Relaxed structures: Ga3P2Sb

The amount of Cd in Ga3P2Sb was varied, by putting it in place of one Ga atom (site 3 of 6) in cells of 36 and 12 atoms. In each cell the atoms and the lattice relaxed.

Cd substituting for Ga (site 3 of 6) in Ga3P2Sb (P3m1), 5.56% Cd, relaxed in PBE (VASP):
{"group": "P31m", "cell": {"a": 6.99, "c": 20.305}, "sites": [["Cd", "1a", 0, 0, 0.4872], ["Ga", "1a", 0, 0, 0.1806], ["Ga", "1a", 0, 0, 0.8325], ["Ga", "2b", "1/3", "2/3", 0.1776], ["Ga", "2b", "1/3", "2/3", 0.4864], ["Ga", "2b", "1/3", "2/3", 0.8376], ["Ga", "3c", 0, 0.6613, 0.3342], ["Ga", "3c", 0, 0.6664, 0.6445], ["Ga", "3c", 0, 0.67, 0.024], ["P", "1a", 0, 0, 0.2981], ["P", "1a", 0, 0, 0.6152], ["P", "2b", "1/3", "2/3", 0.2942], ["P", "2b", "1/3", "2/3", 0.6079], ["P", "3c", 0, 0.6475, 0.4508], ["P", "3c", 0, 0.6684, 0.1401], ["Sb", "1a", 0, 0, 0.965], ["Sb", "2b", "1/3", "2/3", 0.9687], ["Sb", "3c", 0, 0.6615, 0.7799]]}

Cd substituting for Ga (site 3 of 6) in Ga3P2Sb (P3m1), 16.7% Cd, relaxed in PBE (VASP):
12
Lattice="4.0441 0 0 -2.0221 -3.5023 0 0 0 -20.7167" pbc="T T T"
Ga 0 -2.335 -20.207
P 0 -2.335 -17.858
Ga 0 0 -17.069
P 0 0 -14.7
Ga 0 -2.335 -13.904
P 0 -2.335 -11.565
Cd 0 0 -10.56
P 0 0 -7.939
Ga 0 -2.335 -7.262
Sb 0 -2.335 -4.479
Ga 0 0 -3.317
Sb 0 0 -0.661
